Pb2Ca2Sb2Se (I4/mmm)

Pb2Ca2Sb2Se was built from Ba2Ca2Sb2Se (I4/mmm) by replacing Ba by Pb.

Method
VASP relaxed the cell in HSE06, with PBE PAW potentials (Ca_sv, Se, Sb_GW, Pb_d), a 520 eV cutoff, Gaussian smearing of 0.02 eV, 25% exact exchange screened at 0.2 1/Å, and energies, forces and stresses corrected to twice the k-points along each axis by r2SCAN's change. A copy was also relaxed with r2SCAN (VASP) and the machine-learned potential SevenNet-0.

Computing times, on virtual CPUs of a shared Intel Xeon server
Method | k-points | One run
HSE06 (VASP) | 3×3×3 | not given
r2SCAN (VASP) | 5×5×5 | not given
GLLB-SC (GPAW) | 5×5×5 | 8 min on 2 CPUs
TASK (GPAW) | 5×5×5 | 19 min on 2 CPUs
SevenNet-0 | n/a | under 1 s on 1 CPU
One run is the wall time to compute the 7-atom cell from scratch, at fixed geometry with those k-points, plus any analysis of its bands, orbitals and charges, which differs between methods. Semilocal runs correct the energies, forces and stresses of HSE06 (VASP) for a coarse k-mesh, and a single run's time leaves them out.

A machine-learned potential finds that this structure, once disturbed, distorts and gains at least 120 meV per atom. Spin-orbit coupling is left out of the properties listed below, though the crystal holds Pb and Sb. The HSE06 k-mesh is coarse, which can put its gap about 0.05 eV off.

Structure
{"space_group": "I4/mmm (No. 139)", "abc_angstrom": [5.293, 5.293, 16.969], "angles": [90, 90, 90], "sites": [["Ca", "4c", 0, 0.5, 0], ["Se", "2a", 0, 0, 0], ["Sb", "4e", 0, 0, 0.3675], ["Pb", "4e", 0, 0, 0.1884]]}

Properties
Band gap (eV): HSE06 gives 0.55, r2SCAN gives 0.43
Formation energy (eV/atom): HSE06 gives −0.601, r2SCAN gives −0.668, SevenNet-0 gives −0.543
Volume per atom (Å³): HSE06 gives 33.95, r2SCAN gives 34.12, SevenNet-0 gives 34.86
Harmonic-mean electron mass (m_e): HSE06 gives 0.365, r2SCAN gives 0.462

In HSE06 the gap is indirect. PBEsol in the program Quantum ESPRESSO disagrees on the band gap, giving 0.07 eV. Local-orbital WC in the program SIESTA disagrees on the band gap, giving 0.10 eV.

Stability
At 0 K, local-orbital WC in the program SIESTA finds it unstable, with imaginary vibration at the zone centre (down to 55i cm⁻¹).